Relaxed structures: NpSe

In NpSe, every Se atom was replaced by S or Te. Each began in the structure of NpSe, and the atoms and the lattice relaxed within its symmetry.

NpSe (Fm-3m), spin-polarized, relaxed in LDA (VASP):
{"group": "Fm-3m", "cell": {"a": 5.617}, "sites": [["Np", "4a", 0, 0, 0], ["Se", "4b", 0, 0, 0.5]]}

NpSe (Fm-3m), spin-polarized, relaxed in r2SCAN (VASP):
{"group": "Fm-3m", "cell": {"a": 5.853}, "sites": [["Np", "4a", 0, 0, 0], ["Se", "4b", 0, 0, 0.5]]}

NpSe (Fm-3m), spin-polarized, relaxed in HSE06 (our DFT code):
{"group": "Fm-3m", "cell": {"a": 5.817}, "sites": [["Np", "4a", 0, 0, 0], ["Se", "4b", 0, 0, 0.5]]}

NpS (Fm-3m), spin-polarized, relaxed in LDA (VASP):
{"group": "Fm-3m", "cell": {"a": 5.355}, "sites": [["Np", "4a", 0, 0, 0], ["S", "4b", 0, 0, 0.5]]}

NpS (Fm-3m), spin-polarized, relaxed in HSE06 (our DFT code):
{"group": "Fm-3m", "cell": {"a": 5.551}, "sites": [["Np", "4a", 0, 0, 0], ["S", "4b", 0, 0, 0.5]]}

NpTe (Fm-3m), spin-polarized, relaxed in r2SCAN (VASP):
{"group": "Fm-3m", "cell": {"a": 6.275}, "sites": [["Np", "4a", 0, 0, 0], ["Te", "4b", 0, 0, 0.5]]}

NpTe (Fm-3m), spin-polarized, relaxed in HSE06 (our DFT code):
{"group": "Fm-3m", "cell": {"a": 6.232}, "sites": [["Np", "4a", 0, 0, 0], ["Te", "4b", 0, 0, 0.5]]}
